Relaxed structures from a DFT study of interstitial As in Ga2O3 (C2/m)

They can include metastable forms and reference structures, such as a clean host or a free molecule. Learned potentials proposed many of the starting structures, and made any amorphous part.

A periodic cell (AsGa64O96, charge +5), relaxed in r2SCAN:
161
Lattice="0 -12.1589 0 10.8679 0 5.6456 -2.7772 -6.0795 11.2817" pbc="T T T"
O -0.283 -10.637 1.287
O -0.296 -7.581 1.343
O -0.292 -1.532 1.341
O -0.298 -4.557 1.376
Ga 0.625 -12.168 1.741
Ga 0.623 -9.103 1.738
Ga 0.708 -6.069 1.666
Ga 0.71 -3.044 1.666
O 3.492 -10.633 2.21
O 3.56 -7.563 2.243
O 3.582 -4.559 2.205
O 3.56 -1.551 2.241
O 1.152 -6.09 3.443
O 1.149 -3.034 3.446
O 1.182 -12.153 3.469
O 1.182 -9.13 3.465
Ga 3.993 -10.637 4.003
Ga 4.041 -7.582 4.021
Ga 4.082 -4.559 3.967
Ga 4.042 -1.534 4.021
O 4.999 -12.152 4.243
O 5.001 -9.121 4.24
O 5.062 -6.083 4.271
O 5.06 -3.034 4.27
Ga 6.967 -3.033 4.549
Ga 0.823 -13.675 4.613
Ga 0.811 -10.641 4.65
Ga 0.824 -7.611 4.608
Ga 6.969 -6.08 4.55
Ga 0.846 -4.563 4.588
Ga 6.868 -12.178 4.669
Ga 6.869 -9.096 4.668
O 2.706 -13.675 5.315
O 8.796 -12.166 5.29
O 2.677 -10.642 5.326
O 8.795 -9.111 5.295
O 2.706 -7.612 5.315
O 8.848 -6.1 5.255
O 2.735 -4.564 5.253
O 8.848 -3.011 5.253
O 0.634 -12.19 6.038
O 6.748 -10.638 6.037
O 0.634 -9.103 6.036
O 6.776 -7.591 5.977
O 0.688 -6.092 5.995
O 6.805 -4.559 5.967
O 0.687 -3.036 6
O 6.776 -1.526 5.977
Ga 2.616 -6.107 6.621
Ga 8.67 -4.56 6.641
Ga 2.615 -3.024 6.62
Ga 2.514 -12.168 6.742
Ga 8.634 -10.639 6.704
Ga 2.513 -9.122 6.742
Ga 8.656 -7.591 6.683
Ga 8.659 -1.527 6.679
O 4.422 -12.167 7.023
O -1.716 -10.648 7.033
O 4.421 -9.119 7.022
O -1.727 -13.731 7.094
O -1.721 -7.566 7.089
O 4.482 -6.081 7.052
O 4.482 -3.048 7.05
O -1.509 -4.569 7.151
Ga -0.594 -15.141 7.305
Ga 5.441 -13.667 7.273
Ga -0.721 -12.168 7.316
Ga 5.401 -10.643 7.325
Ga -0.719 -9.13 7.316
Ga 5.442 -7.62 7.272
Ga -0.591 -6.156 7.302
Ga 5.488 -4.564 7.29
O 2.282 -4.566 7.728
O 8.329 -12.169 7.846
O 8.327 -9.111 7.849
O 8.298 -6.071 7.826
O 8.299 -3.049 7.823
O 2.198 -13.758 7.896
O 2.163 -10.645 7.885
O 2.191 -7.532 7.897
O -0.095 -15.366 9.136
O 5.92 -13.652 9.053
O -0.201 -12.194 9.08
O 5.902 -10.644 9.087
O -0.2 -9.093 9.08
O 5.921 -7.638 9.052
O -0.094 -5.925 9.132
Ga 1.27 -4.567 9.135
O 5.986 -4.568 9.085
Ga 8.772 -12.157 9.625
Ga 2.676 -10.646 9.639
Ga 8.774 -9.133 9.626
Ga 8.858 -6.099 9.553
Ga 8.858 -3.033 9.55
Ga 2.674 -13.766 9.663
Ga 2.672 -7.522 9.665
O 3.638 -12.212 9.93
O 9.778 -10.645 9.918
O 3.637 -9.076 9.926
O 9.777 -7.621 9.95
O 3.65 -15.392 10.04
O 9.774 -13.668 9.952
O 3.647 -5.896 10.041
O 9.761 -4.565 10.012
Ga 5.638 -15.159 10.117
Ga 5.632 -6.135 10.116
Ga 5.54 -12.146 10.236
Ga -0.541 -10.642 10.23
Ga 5.539 -9.143 10.237
Ga -0.552 -13.638 10.295
Ga -0.546 -7.641 10.286
Ga -0.993 -16.714 10.489
O 7.484 -15.236 10.913
O 7.429 -12.179 10.934
O 1.33 -10.641 10.934
O 7.43 -9.113 10.933
O 7.486 -6.064 10.918
O 1.553 -16.72 10.97
O 1.312 -13.754 10.959
O 1.31 -7.524 10.959
As 3.351 -16.721 11.292
O 5.396 -13.763 11.616
O -0.725 -12.168 11.642
O 5.377 -10.642 11.64
O -0.724 -9.105 11.64
O 5.392 -7.523 11.616
O 5.147 -4.564 11.611
O -0.781 -15.217 11.657
O -0.778 -6.045 11.661
Ga 7.713 -4.566 12.078
Ga 7.254 -13.644 12.288
Ga 1.168 -12.139 12.337
Ga 7.247 -10.64 12.344
Ga 1.165 -9.137 12.338
Ga 7.259 -7.642 12.282
O 3.051 -15.384 12.536
Ga 1.068 -15.145 12.46
Ga 1.064 -6.123 12.46
O 3.049 -5.892 12.538
O 3.07 -12.208 12.649
O 3.067 -9.071 12.644
Ga 4.034 -13.763 12.911
Ga 4.03 -10.638 12.935
Ga 4.03 -7.516 12.911
Ga 5.454 -16.722 13.444
O 6.809 -15.36 13.445
O 6.813 -5.921 13.443
O 6.907 -12.191 13.493
O 6.908 -9.088 13.493
O 4.515 -13.749 14.678
O 4.542 -10.636 14.689
O 4.506 -7.524 14.677
O 4.421 -16.717 14.839
Ga 7.302 -15.127 15.276
Ga 7.423 -12.153 15.258
Ga 7.426 -9.116 15.258
Ga 7.31 -6.142 15.278
O 8.221 -16.713 15.433
O 8.429 -13.715 15.487
O 8.421 -10.636 15.542
O 8.437 -7.556 15.483

A periodic cell (AsGa64O96, charge +2, atomic moments summing to 0.8 μB), relaxed in r2SCAN:
161
Lattice="0 -12.1589 0 10.8679 0 5.6456 -2.7772 -6.0795 11.2817" pbc="T T T"
O -0.297 -7.59 1.377
O -0.295 -4.556 1.375
Ga 0.321 -12.153 1.73
Ga 0.713 -9.099 1.658
Ga 0.699 -6.073 1.655
Ga 0.717 -3.046 1.657
As 3.188 -12.155 1.869
O 3.565 -7.557 2.184
O 3.564 -4.588 2.184
O 3.398 -10.307 2.374
O 3.392 -1.843 2.378
O 1.072 -12.154 3.418
O 1.113 -9.118 3.441
O 1.166 -6.074 3.429
O 1.108 -3.032 3.442
Ga 4.04 -7.58 3.949
Ga 4.039 -4.569 3.949
Ga 4.08 -10.577 4.102
Ga 4.081 -1.574 4.104
O 5.036 -12.155 4.196
O 5.065 -9.07 4.307
O 5.035 -6.074 4.281
O 5.066 -3.081 4.308
Ga 0.761 -13.685 4.606
Ga 6.951 -12.153 4.64
Ga 0.768 -10.624 4.607
Ga 6.956 -9.073 4.641
Ga 0.791 -7.593 4.573
Ga 6.948 -6.075 4.601
Ga 0.79 -4.556 4.576
Ga 6.957 -3.076 4.641
O 2.694 -7.606 5.242
O 2.695 -4.543 5.244
O 2.674 -13.659 5.3
O 8.825 -12.156 5.331
O 2.678 -10.651 5.302
O 8.817 -9.087 5.321
O 8.827 -6.075 5.309
O 8.817 -3.06 5.323
O 0.625 -12.154 5.992
O 6.73 -10.639 6.021
O 0.63 -9.124 5.979
O 6.765 -7.575 6.011
O 0.632 -6.074 5.984
O 6.767 -4.576 6.01
O 0.628 -3.025 5.982
O 6.733 -1.513 6.021
Ga 2.515 -9.134 6.638
Ga 2.533 -6.076 6.579
Ga 2.514 -3.016 6.639
Ga 2.5 -12.156 6.708
Ga 8.583 -10.599 6.71
Ga 8.661 -7.582 6.71
Ga 8.663 -4.569 6.711
Ga 8.585 -1.55 6.711
O -1.71 -13.671 7.031
O 4.42 -12.158 7.004
O -1.707 -10.632 7.02
O 10.475 -10.545 7.017
O 4.416 -9.115 7.031
O 4.415 -3.037 7.03
O 10.475 -1.603 7.025
O -1.66 -7.578 7.067
O 4.4 -6.074 7.055
O -1.661 -4.566 7.065
Ga -0.696 -15.177 7.289
Ga 5.412 -13.676 7.342
Ga -0.712 -12.151 7.297
Ga 5.41 -10.639 7.343
Ga -0.694 -9.126 7.287
Ga 5.426 -7.591 7.294
Ga 5.428 -4.558 7.293
Ga -0.643 -6.071 7.352
O 2.122 -7.59 7.749
O 2.12 -4.561 7.747
O 2.152 -13.684 7.848
O 2.15 -10.626 7.846
O 8.33 -12.154 7.858
O 8.225 -9.083 7.87
O 8.286 -6.075 7.867
O 8.227 -3.068 7.871
O -0.209 -15.171 9.06
O 5.938 -13.665 9.094
O -0.209 -12.153 9.063
O 5.937 -10.645 9.094
O -0.21 -9.136 9.057
O 5.806 -7.567 9.093
O 5.814 -4.583 9.091
O -0.226 -6.073 9.18
Ga 2.697 -7.715 9.434
Ga 2.685 -4.431 9.434
Ga 2.645 -13.648 9.61
Ga 8.727 -12.155 9.649
Ga 2.64 -10.66 9.608
Ga 8.77 -9.117 9.62
Ga 8.789 -6.078 9.628
Ga 8.771 -3.035 9.62
O 3.673 -15.148 9.899
O 9.739 -13.665 9.923
O 3.658 -12.153 9.9
O 9.741 -10.644 9.914
O 3.671 -9.163 9.901
O 9.759 -7.601 9.93
O 9.758 -4.553 9.929
O 3.433 -6.071 10.047
Ga -0.609 -16.647 10.212
Ga 5.585 -15.185 10.245
Ga -0.593 -13.657 10.216
Ga -0.594 -10.649 10.216
Ga 5.581 -9.126 10.246
Ga -0.606 -7.66 10.208
Ga 5.555 -12.156 10.263
Ga 5.578 -6.074 10.283
O 1.372 -16.603 10.817
O 1.376 -7.705 10.814
O 7.455 -15.197 10.945
O 1.316 -13.665 10.918
O 1.315 -10.64 10.919
O 7.453 -9.11 10.944
O 7.462 -6.075 10.94
O 7.422 -12.154 10.965
Ga 2.07 -6.074 11.538
O -0.731 -15.213 11.617
O 5.379 -13.682 11.648
O -0.752 -12.153 11.615
O 5.38 -10.627 11.649
O -0.729 -9.092 11.615
O 5.425 -7.608 11.619
O 5.424 -4.541 11.618
O -0.914 -6.074 11.866
Ga 1.184 -15.117 12.302
Ga 1.143 -12.151 12.304
Ga 1.183 -9.186 12.302
Ga 7.323 -7.59 12.325
Ga 7.322 -4.556 12.325
Ga 7.256 -13.677 12.354
Ga 7.256 -10.633 12.356
O 3.053 -12.153 12.645
O 3.085 -15.229 12.688
O 3.084 -9.077 12.69
O 3.387 -6.075 12.803
Ga 4.255 -16.629 13.047
Ga 4.048 -13.664 12.957
Ga 4.047 -10.641 12.957
Ga 4.257 -7.679 13.047
O 6.885 -15.216 13.499
O 6.891 -12.155 13.506
O 6.888 -9.09 13.499
O 6.895 -6.074 13.489
O 4.538 -13.666 14.724
O 4.538 -10.642 14.724
O 4.594 -16.685 14.82
O 4.596 -7.623 14.82
Ga 7.357 -15.197 15.279
Ga 7.373 -12.155 15.276
Ga 7.358 -9.114 15.279
Ga 7.351 -6.077 15.272
O 8.372 -13.682 15.548
O 8.373 -10.629 15.545
O 8.365 -16.72 15.576
O 8.366 -7.591 15.58

A periodic cell (AsGa64O96, charge +4, atomic moments summing to 0.9 μB), relaxed in r2SCAN:
161
Lattice="0 -12.1589 0 10.8679 0 5.6456 -2.7772 -6.0795 11.2817" pbc="T T T"
Ga -0.017 -12.082 0.356
O -0.294 -7.677 1.391
O -0.34 -1.499 1.381
Ga 0.562 -3.151 1.59
Ga 0.692 -9.22 1.672
Ga 0.7 -6.168 1.665
O 3.614 -10.681 2.154
O 3.532 -7.602 2.213
O 3.554 -4.511 2.183
As 1.801 -1.003 2.171
O 3.551 -1.353 2.325
O 1.205 -9.147 3.432
O 1.199 -6.077 3.427
O 1.134 -2.971 3.381
O 1.317 -12.202 3.476
Ga 4.015 -10.61 3.96
Ga 4.047 -7.593 3.986
Ga 4.041 -4.55 3.961
O 5.044 -9.121 4.24
O 5.036 -6.065 4.24
O 5.075 -3.037 4.227
Ga 4.133 -1.505 4.204
O 5.055 -12.114 4.255
Ga 6.926 -12.135 4.632
Ga 6.949 -9.096 4.591
Ga 0.839 -7.597 4.579
Ga 6.948 -6.084 4.57
Ga 0.831 -4.586 4.598
Ga 6.982 -3.05 4.589
Ga 0.795 -10.569 4.66
Ga 0.715 -13.717 4.778
O 2.668 -13.7 5.311
O 8.959 -12.177 5.309
O 2.685 -10.652 5.272
O 8.817 -9.125 5.322
O 2.706 -7.602 5.292
O 8.825 -6.092 5.283
O 2.696 -4.527 5.261
O 8.843 -3.032 5.326
O 0.62 -12.147 5.978
O 6.763 -10.659 6.003
O 0.645 -9.1 6.001
O 6.765 -7.6 5.973
O 0.661 -6.076 5.999
O 6.766 -4.551 5.976
O 0.62 -3.065 5.997
O 6.747 -1.499 5.993
Ga 2.518 -12.152 6.709
Ga 2.534 -9.104 6.698
Ga 8.659 -7.596 6.683
Ga 2.543 -6.087 6.678
Ga 8.618 -4.605 6.674
Ga 2.53 -3.049 6.712
Ga 8.541 -10.561 6.807
Ga 8.541 -1.573 6.771
O -1.696 -13.663 6.977
O 4.424 -12.169 6.986
O -1.694 -10.621 7.008
O 4.429 -9.117 7.008
O 4.431 -6.076 7.012
O 10.524 -4.67 7.008
O 4.437 -3.032 6.987
O 10.454 -10.668 7.083
O -1.69 -7.573 7.084
O -1.696 -4.588 7.081
Ga -0.745 -15.19 7.274
Ga 5.418 -13.676 7.343
Ga -0.722 -12.143 7.305
Ga 5.403 -10.643 7.31
Ga -0.703 -9.11 7.287
Ga 5.442 -7.597 7.287
Ga -0.649 -6.079 7.315
Ga 5.434 -4.557 7.286
O 2.136 -13.679 7.843
O 2.147 -10.632 7.833
O 8.285 -6.098 7.84
O 2.142 -4.569 7.832
O 8.234 -12.167 7.851
O 8.226 -9.062 7.899
O 2.137 -7.59 7.865
O 8.298 -3.091 7.869
O -0.229 -15.152 9.032
O 5.932 -13.673 9.089
O -0.225 -12.163 9.068
O 5.892 -10.645 9.075
O -0.224 -9.131 9.071
O 5.88 -7.602 9.063
O 5.893 -4.545 9.059
O -0.244 -6.075 9.152
Ga 2.617 -13.673 9.618
Ga 8.751 -12.147 9.622
Ga 2.657 -10.655 9.593
Ga 8.805 -9.111 9.636
Ga 2.677 -7.599 9.614
Ga 8.815 -6.079 9.586
Ga 2.704 -4.547 9.569
Ga 8.785 -3.044 9.634
O 3.637 -15.175 9.892
O 9.771 -13.663 9.873
O 3.637 -12.171 9.902
O 9.8 -10.65 9.88
O 3.616 -9.131 9.941
O 9.802 -7.597 9.933
O 9.805 -4.551 9.915
O 3.633 -6.075 9.956
Ga -0.511 -16.62 10.127
Ga 5.547 -15.187 10.228
Ga -0.594 -13.66 10.238
Ga -0.591 -10.67 10.213
Ga 5.548 -9.122 10.214
Ga -0.544 -7.655 10.172
Ga 5.569 -6.074 10.199
Ga 5.552 -12.155 10.252
O 1.319 -16.735 10.873
O 7.459 -15.183 10.931
O 1.282 -13.699 10.935
O 7.436 -12.146 10.941
O 1.298 -10.634 10.899
O 7.462 -9.133 10.923
O 7.469 -6.073 10.868
O 1.316 -7.55 11
O -0.761 -15.289 11.608
O 5.387 -13.678 11.646
O -0.749 -12.158 11.632
O 5.379 -10.624 11.643
O -0.755 -9.064 11.649
O 5.406 -7.627 11.587
O 5.401 -4.523 11.59
O -0.861 -6.175 11.897
Ga 1.222 -9.195 12.229
Ga 7.31 -7.627 12.208
Ga 1.453 -5.956 12.211
Ga 7.299 -4.529 12.219
Ga 1.145 -15.173 12.34
Ga 1.127 -12.166 12.344
Ga 7.256 -10.635 12.343
Ga 7.252 -13.67 12.352
O 3.028 -12.139 12.649
O 3.062 -15.214 12.663
O 3.056 -9.062 12.716
O 3.208 -6.071 12.729
Ga 4.032 -13.662 12.932
Ga 4.043 -10.627 12.942
Ga 4.166 -16.664 12.976
Ga 4.187 -7.612 12.976
O 6.783 -6.081 13.273
O 6.962 -15.244 13.507
O 6.927 -12.151 13.504
O 6.936 -9.069 13.494
O 4.535 -13.68 14.698
O 4.551 -10.628 14.706
O 4.636 -16.727 14.757
O 4.635 -7.563 14.764
Ga 7.152 -6.11 14.969
Ga 7.362 -15.231 15.297
Ga 7.391 -12.162 15.274
Ga 7.372 -9.094 15.271
O 8.376 -13.708 15.56
O 8.377 -10.611 15.572
O 8.325 -7.468 15.642
O 8.326 -16.88 15.669

A periodic cell (AsGa32O48, charge +5), relaxed in HSE06:
81
Lattice="7.5168 1.5199 -5.6385 -6.1282 7.5993 -0.0024 4.7396 7.5993 5.6432" pbc="T T T"
O 3.421 6.082 -5.268
Ga 5.362 3.064 -4.666
Ga 5.308 6.053 -4.552
O 7.268 3.063 -4.338
O 1.111 7.578 -4.279
Ga 8.136 4.635 -3.964
Ga 2.053 6.043 -4
Ga 2.012 9.115 -3.91
O 5.067 1.512 -3.562
O 5.044 4.499 -3.393
O 4.974 7.574 -3.412
Ga 4.036 1.505 -2.168
O 2.675 2.867 -2.155
O 2.555 6.029 -2.23
O 8.589 7.663 -2.245
O 2.607 9.114 -2.18
O 2.535 12.187 -2.226
Ga 5.502 7.526 -1.672
Ga 5.499 10.646 -1.73
Ga 5.459 4.442 -1.611
Ga -0.669 6.182 -1.621
O 0.318 4.604 -1.422
O 6.4 12.183 -1.363
O 6.419 5.99 -1.325
O 6.366 9.098 -1.29
Ga 2.279 7.544 -1.151
O 0.306 7.781 -1.235
O 0.307 10.44 -1.235
Ga 8.329 6.11 -1.086
Ga 2.287 10.691 -1.127
Ga 2.208 4.584 -1.007
Ga 8.278 9.098 -0.975
Ga 1.791 1.521 -0.796
O -2.056 6.13 -0.363
O 4.121 7.601 -0.353
O 10.202 9.103 -0.397
O 4.124 10.608 -0.365
O 4.091 13.676 -0.372
O 4.072 4.52 -0.34
O -1.786 9.123 -0.343
As -0.006 9.121 0.004
O 2.046 6.13 0.342
O 1.772 9.118 0.348
O 2.001 3.042 0.356
O -4.13 7.634 0.365
O 8.18 7.556 0.35
O 8.178 10.658 0.397
O 2.05 12.104 0.363
Ga 4.347 9.123 0.791
Ga 3.915 6.063 1.011
Ga 3.888 12.208 1.035
Ga 3.971 15.163 0.981
Ga -2.299 7.55 1.129
O -0.323 7.8 1.236
O -0.322 10.464 1.234
Ga -2.291 10.699 1.153
O -0.298 4.651 1.326
O 5.807 6.039 1.425
O 5.783 12.099 1.442
O 5.993 9.072 1.486
Ga 0.658 6.201 1.612
Ga 0.661 12.057 1.62
Ga 6.894 7.48 1.661
Ga 6.876 10.665 1.679
O 3.564 4.617 2.233
O 3.457 7.773 2.16
O -2.619 9.127 2.182
Ga 2.103 9.133 2.172
O 3.452 10.492 2.179
O 3.601 13.709 2.244
O 1.135 12.128 3.397
O 1.291 15.346 3.465
O 1.049 9.127 3.551
Ga 3.996 7.577 3.97
Ga 3.975 10.759 3.987
Ga -2.058 12.198 3.999
O 4.877 9.169 4.168
O -1.045 13.739 4.201
Ga 0.848 13.628 4.607
Ga 0.764 10.674 4.656
O 2.683 10.682 5.291

A periodic cell (AsGa32O48, charge +4, net moment 1 μB), relaxed in HSE06:
81
Lattice="7.5168 1.5199 -5.6385 -6.1282 7.5993 -0.0024 4.7396 7.5993 5.6432" pbc="T T T"
O 3.413 6.159 -5.251
Ga 1.365 9.237 -5.236
Ga 5.388 6.027 -4.668
Ga 5.186 3.134 -4.446
O 7.085 3.088 -4.214
O 1.039 7.665 -4.229
Ga 8.214 4.507 -3.951
Ga 1.955 6.027 -4.029
O 4.885 1.536 -3.409
O 4.902 4.684 -3.383
As 3.22 8.154 -3.45
O 4.94 7.802 -3.291
O 2.527 3.1 -2.246
O 2.473 6.148 -2.227
O 2.689 9.075 -2.158
O 2.592 12.16 -2.194
O 8.773 7.633 -2.125
Ga -0.632 9.148 -1.694
Ga 5.441 10.689 -1.66
Ga 5.455 4.594 -1.634
Ga -0.682 6.056 -1.6
Ga 5.42 13.717 -1.6
Ga 5.553 7.631 -1.443
O 0.328 10.668 -1.398
O 0.277 4.52 -1.325
O 6.48 6.094 -1.345
O 0.272 7.603 -1.321
O 6.455 9.183 -1.322
O 6.436 12.203 -1.349
Ga 2.288 1.641 -1.132
Ga 2.19 4.567 -1.034
Ga 8.392 6.084 -1.027
Ga 8.329 9.141 -0.986
Ga 2.197 10.732 -0.982
Ga 2.112 7.554 -0.845
O 4.094 4.554 -0.351
O 4.086 7.57 -0.359
O -2.019 9.123 -0.393
O 4.092 10.635 -0.364
O 10.352 9.13 -0.318
O 4.094 13.689 -0.287
O -2.033 6.141 -0.245
O 2.031 9.157 0.314
O 2.037 2.981 0.356
O 2.031 6.017 0.359
O 8.157 7.638 0.41
O 8.168 10.653 0.379
O 2.044 12.173 0.397
O -4.226 7.528 0.669
Ga -1.89 7.751 0.939
Ga 3.965 6.038 1.001
Ga 3.945 9.151 0.978
Ga -2.194 10.675 1.099
Ga 3.879 12.141 1.114
Ga 3.82 15.155 1.153
O 5.838 6.1 1.435
O -0.133 7.591 1.437
O 5.819 9.084 1.439
O -0.269 10.625 1.384
O 5.776 12.117 1.36
O -0.285 4.568 1.457
Ga 6.784 10.621 1.627
Ga 0.787 6.032 1.75
Ga 6.842 7.597 1.742
Ga 0.793 9.16 1.717
Ga 0.678 12.161 1.666
O 3.441 7.597 2.029
O 3.605 4.594 2.248
O -2.464 9.099 2.179
O 3.591 10.581 2.244
O 3.548 13.655 2.29
O 1.159 12.164 3.443
O 1.251 9.111 3.486
O 1.13 15.211 3.555
Ga 3.828 7.573 3.721
Ga 4.04 10.588 4.02
O 4.984 8.965 4.408
O -1.157 13.811 4.377
Ga 0.819 10.634 4.576
Ga 0.832 13.624 4.558
O 2.678 10.678 5.296

A periodic cell (AsGa32O48, charge +3), relaxed in HSE06:
81
Lattice="7.5168 1.5199 -5.6385 -6.1282 7.5993 -0.0024 4.7396 7.5993 5.6432" pbc="T T T"
O 3.416 6.121 -5.288
Ga 1.347 9.186 -5.2
Ga 5.385 6.042 -4.67
Ga 5.177 3.14 -4.457
O 0.896 7.618 -4.291
O 7.074 3.073 -4.217
Ga 8.199 4.496 -3.958
Ga 1.987 6.109 -3.971
As 3.267 8.159 -3.472
O 4.854 1.548 -3.408
O 4.904 4.692 -3.377
O 5.04 7.857 -3.322
O 2.501 3.056 -2.211
O 2.758 9.13 -2.166
O 2.586 12.151 -2.208
O 2.407 6.046 -2.142
O 8.752 7.631 -2.119
Ga -0.641 9.144 -1.703
Ga 5.452 10.69 -1.659
Ga 5.45 4.583 -1.625
Ga -0.677 6.046 -1.613
Ga 5.413 13.722 -1.587
Ga 5.576 7.64 -1.47
O 0.331 10.658 -1.408
O 6.427 12.21 -1.353
O 0.242 4.498 -1.292
O 6.475 6.086 -1.342
O 0.277 7.601 -1.346
O 6.471 9.193 -1.305
Ga 2.266 1.596 -1.075
Ga 2.163 4.532 -1.014
Ga 8.382 6.064 -1.036
Ga 8.348 9.157 -0.981
Ga 2.217 10.701 -1.015
Ga 2.133 7.524 -0.879
O 4.106 7.561 -0.378
O -2.007 9.121 -0.384
O 4.117 10.65 -0.351
O 4.105 4.534 -0.333
O -2.023 6.147 -0.256
O 10.322 9.162 -0.347
O 4.061 13.659 -0.31
O 2.051 9.14 0.298
O 2.038 2.986 0.377
O 2.044 6.015 0.392
O 8.144 7.635 0.41
O 8.153 10.665 0.392
O 2.045 12.153 0.381
O -4.224 7.582 0.588
Ga -1.861 7.752 0.948
Ga 3.965 6.035 1.001
Ga 3.954 9.151 0.964
Ga -2.178 10.682 1.106
Ga 3.901 12.142 1.097
Ga 3.773 15.135 1.167
O 5.841 6.105 1.429
O -0.098 7.607 1.42
O 5.819 9.105 1.434
O -0.249 10.632 1.381
O 5.797 12.17 1.386
O -0.286 4.568 1.463
Ga 6.83 7.613 1.742
Ga 0.823 9.174 1.711
Ga 6.775 10.654 1.657
Ga 0.696 12.173 1.663
Ga 0.789 6.034 1.754
O 3.46 7.604 2.029
O -2.442 9.113 2.18
O 3.59 10.58 2.234
O 3.616 4.597 2.258
O 3.496 13.628 2.296
O 1.155 12.175 3.44
O 1.244 9.137 3.489
O 1.13 15.206 3.543
Ga 3.841 7.592 3.725
Ga 4.018 10.576 4.015
O 4.973 8.973 4.408
O -1.166 13.815 4.373
Ga 0.803 10.661 4.6
Ga 0.833 13.635 4.57
O 2.677 10.672 5.308

A periodic cell (AsGa32O48, charge +2, net moment 1 μB), relaxed in HSE06:
81
Lattice="7.5168 1.5199 -5.6385 -6.1282 7.5993 -0.0024 4.7396 7.5993 5.6432" pbc="T T T"
O 3.418 6.102 -5.311
Ga 5.32 3.087 -4.594
Ga 5.311 6.087 -4.58
O 7.21 3.075 -4.212
O 1.082 7.586 -4.241
Ga 2.05 9.137 -3.991
Ga 8.212 4.577 -3.897
Ga 2.234 6.177 -3.898
O 4.927 1.599 -3.444
O 4.901 4.582 -3.428
O 4.905 7.588 -3.429
O 8.678 7.625 -2.204
O 2.53 9.126 -2.22
O 2.571 3.018 -2.114
O 2.585 6.121 -2.132
O 2.513 12.181 -2.084
Ga 5.433 10.513 -1.837
Ga 5.383 4.563 -1.666
Ga 5.376 7.565 -1.66
Ga -0.741 9.155 -1.674
Ga -0.685 6.168 -1.548
O 0.259 4.588 -1.447
O 6.398 9.062 -1.379
O 6.385 6.07 -1.35
O 0.291 7.672 -1.34
O 0.255 10.662 -1.33
O 6.149 12.162 -1.234
Ga 2.151 10.589 -1.066
Ga 2.168 1.484 -1.024
Ga 2.169 4.573 -1.036
Ga 8.268 6.162 -1.046
Ga 2.176 7.637 -1.035
Ga 8.304 9.137 -1.045
O 4.12 10.539 -0.451
O 4.055 4.564 -0.364
O -2.08 9.087 -0.382
O 10.203 9.156 -0.359
O 4.1 13.784 -0.433
O -2.067 6.065 -0.339
O 4.053 7.624 -0.346
O 1.964 6.093 0.349
O 8.164 10.634 0.345
Ga 4.82 12.154 0.251
O 1.964 3.053 0.376
O -4.135 7.573 0.351
O 8.136 7.6 0.354
O 2.014 9.167 0.356
O 1.851 12.168 0.607
Ga 3.824 6.105 0.994
Ga -2.245 7.568 1.014
Ga 3.931 9.064 1.048
Ga -2.299 10.601 0.955
Ga 3.923 15.303 1.037
O -0.306 4.559 1.4
O 5.708 6.156 1.36
O -0.34 7.602 1.381
O 5.833 9.166 1.412
O -0.447 10.561 1.403
O 6.126 12.172 1.504
Ga 0.67 9.116 1.647
Ga 0.658 6.096 1.675
Ga 6.793 7.607 1.667
Ga 0.307 12.156 1.705
Ga 6.982 10.574 1.759
As 3.17 12.171 1.867
O 3.531 4.551 2.117
O -2.675 9.088 2.126
O 3.493 7.582 2.202
O 3.353 10.34 2.399
O 3.373 14.006 2.372
O 0.942 12.126 3.433
O 1.083 15.187 3.44
O 0.967 9.16 3.457
Ga -2.141 12.284 3.824
Ga 4.003 7.631 3.955
Ga 4.06 10.611 4.113
O 5.021 9.102 4.326
O -1.14 13.715 4.253
Ga 0.763 13.689 4.603
Ga 0.767 10.639 4.654
O 2.671 10.664 5.319

A periodic cell (AsGa32O48, charge +1), relaxed in HSE06:
81
Lattice="7.5168 1.5199 -5.6385 -6.1282 7.5993 -0.0024 4.7396 7.5993 5.6432" pbc="T T T"
O 3.405 6.11 -5.251
Ga 5.299 3.08 -4.593
Ga 5.291 6.088 -4.59
O 7.202 3.074 -4.254
O 1.094 7.612 -4.194
Ga 2.06 9.154 -3.972
Ga 8.208 4.575 -3.946
Ga 2.196 6.173 -3.867
O 4.92 1.583 -3.464
O 4.906 4.579 -3.44
O 4.918 7.599 -3.44
O 8.658 7.62 -2.215
O 2.545 9.142 -2.206
O 2.568 12.166 -2.183
O 2.575 3.03 -2.121
O 2.59 6.127 -2.11
Ga 5.377 10.499 -1.79
Ga 5.4 4.558 -1.675
Ga 5.382 7.553 -1.669
Ga -0.746 9.131 -1.7
Ga -0.681 6.171 -1.562
O 0.261 4.596 -1.418
O 6.402 6.069 -1.422
O 6.384 9.056 -1.373
O 0.252 10.636 -1.419
O 0.301 7.669 -1.31
Ga 8.317 6.113 -1.084
Ga 2.136 10.63 -1.064
O 6.111 12.076 -1.113
Ga 2.182 1.496 -1.026
Ga 2.182 4.576 -1.019
Ga 2.19 7.65 -1.01
Ga 8.284 9.115 -1.046
O 4.161 13.812 -0.473
O 4.08 4.564 -0.361
O -2.096 6.056 -0.374
O -2.069 9.084 -0.386
O 10.169 9.191 -0.365
O 4.082 10.52 -0.425
O 4.072 7.61 -0.341
O 8.158 7.587 0.337
O 1.78 12.162 0.271
Ga 4.683 12.18 0.335
O 2.006 3.066 0.377
O 2 6.07 0.377
O -4.114 7.608 0.377
O 2.018 9.14 0.369
O 8.14 10.64 0.363
Ga 3.875 6.088 1.02
Ga -2.23 7.578 1.016
Ga -2.25 10.619 0.981
Ga 3.951 15.283 0.998
Ga 3.944 9.067 1.053
O 5.774 6.145 1.347
O -0.372 10.564 1.326
O -0.316 4.554 1.356
O -0.332 7.581 1.371
O 5.857 9.147 1.406
O 6.056 12.184 1.55
Ga 0.662 6.075 1.667
Ga 6.838 7.604 1.663
Ga 0.674 9.095 1.653
Ga 0.428 12.148 1.674
Ga 6.935 10.595 1.761
As 2.959 12.184 1.868
O -2.607 9.102 2.134
O 3.651 4.549 2.168
O 3.526 7.569 2.201
O 3.441 10.326 2.392
O 3.466 14.027 2.357
O 1.092 15.182 3.448
O 0.96 9.15 3.463
O 0.43 12.108 3.543
Ga -1.866 12.255 3.855
Ga 3.97 7.679 3.96
Ga 4.055 10.628 4.104
O 5.032 9.128 4.341
O -1.179 13.829 4.407
Ga 0.717 13.718 4.647
Ga 0.698 10.608 4.693
O 2.631 10.683 5.283
